Relaxed structures: TaSi3C4

The amount of N in TaSi3C4 was varied, by putting it in place of one C atom (site 2 of 8) in cells of 48 and 16 atoms. In each cell the atoms and the lattice relaxed.

N substituting for C (site 2 of 8) in TaSi3C4 (P3m1), 4.17% N, relaxed in r2SCAN (VASP):
{"group": "P31m", "cell": {"a": 5.423, "c": 21.162}, "sites": [["C", "1a", 0, 0, 0.3743], ["C", "2b", "1/3", "2/3", 0.3743], ["C", "2b", "1/3", "2/3", 0.8745], ["C", "3c", 0, 0.3334, 0.1371], ["C", "3c", 0, 0.3335, 0.6115], ["C", "3c", 0, 0.6667, 0.2553], ["C", "3c", 0, 0.6667, 0.4926], ["C", "3c", 0, 0.6667, 0.019], ["C", "3c", 0, 0.6696, 0.7291], ["N", "1a", 0, 0, 0.8745], ["Si", "1a", 0, 0, 0.2843], ["Si", "2b", "1/3", "2/3", 0.2843], ["Si", "3c", 0, 0.3333, 0.5216], ["Si", "3c", 0, 0.3334, 0.0466], ["Si", "3c", 0, 0.6667, 0.1655], ["Si", "3c", 0, "2/3", 0.4029], ["Si", "3c", 0, 0.6669, 0.6402], ["Ta", "1a", 0, 0, 0.7774], ["Ta", "2b", "1/3", "2/3", 0.7758], ["Ta", "3c", 0, 0.6692, 0.9172]]}

N substituting for C (site 2 of 8) in TaSi3C4 (P3m1), 4.17% N, relaxed in PBE (VASP):
{"group": "P31m", "cell": {"a": 5.448, "c": 21.268}, "sites": [["C", "1a", 0, 0, 0.3742], ["C", "2b", "1/3", "2/3", 0.3742], ["C", "2b", "1/3", "2/3", 0.8748], ["C", "3c", 0, 0.3334, 0.137], ["C", "3c", 0, 0.3335, 0.6116], ["C", "3c", 0, 0.6666, 0.0188], ["C", "3c", 0, 0.6667, 0.4926], ["C", "3c", 0, 0.6667, 0.2552], ["C", "3c", 0, 0.6692, 0.7291], ["N", "1a", 0, 0, 0.8742], ["Si", "1a", 0, 0, 0.2842], ["Si", "2b", "1/3", "2/3", 0.2842], ["Si", "3c", 0, 0.3332, 0.0465], ["Si", "3c", 0, 0.3333, 0.5216], ["Si", "3c", 0, 0.6667, 0.4029], ["Si", "3c", 0, 0.6667, 0.1654], ["Si", "3c", 0, 0.6668, 0.6402], ["Ta", "1a", 0, 0, 0.7775], ["Ta", "2b", "1/3", "2/3", 0.7762], ["Ta", "3c", 0, 0.6699, 0.9173]]}

N substituting for C (site 2 of 8) in TaSi3C4 (P3m1), 12.5% N, relaxed in r2SCAN (VASP):
16
Lattice="1.5578 2.6981 0 1.5578 -2.6981 0 0 0 -21.2095" pbc="T T T"
C 0 0 -20.798
Si 1.558 0.899 -20.209
C 1.558 0.899 -18.296
Si 0 0 -17.689
C 0 0 -15.792
Si 1.558 -0.899 -15.174
C 1.558 -0.899 -13.272
Si 0 0 -12.662
C 0 0 -10.766
Si 1.558 0.899 -10.147
C 1.558 0.899 -8.247
Si 0 0 -7.637
C 0 0 -5.765
Ta 1.558 -0.899 -4.731
N 1.558 -0.899 -2.712
Ta 0 0 -1.729

N substituting for C (site 2 of 8) in TaSi3C4 (P3m1), 12.5% N, relaxed in PBE (VASP):
16
Lattice="1.5652 2.711 0 1.5652 -2.711 0 0 0 -21.3152" pbc="T T T"
C 0 0 -20.909
Si 1.565 0.904 -20.312
C 1.565 0.904 -18.389
Si 0 0 -17.78
C 0 0 -15.871
Si 1.565 -0.904 -15.251
C 1.565 -0.904 -13.338
Si 0 0 -12.726
C 0 0 -10.819
Si 1.565 0.904 -10.198
C 1.565 0.904 -8.286
Si 0 0 -7.673
C 0 0 -5.79
Ta 1.565 -0.904 -4.748
N 1.565 -0.904 -2.718
Ta 0 0 -1.744
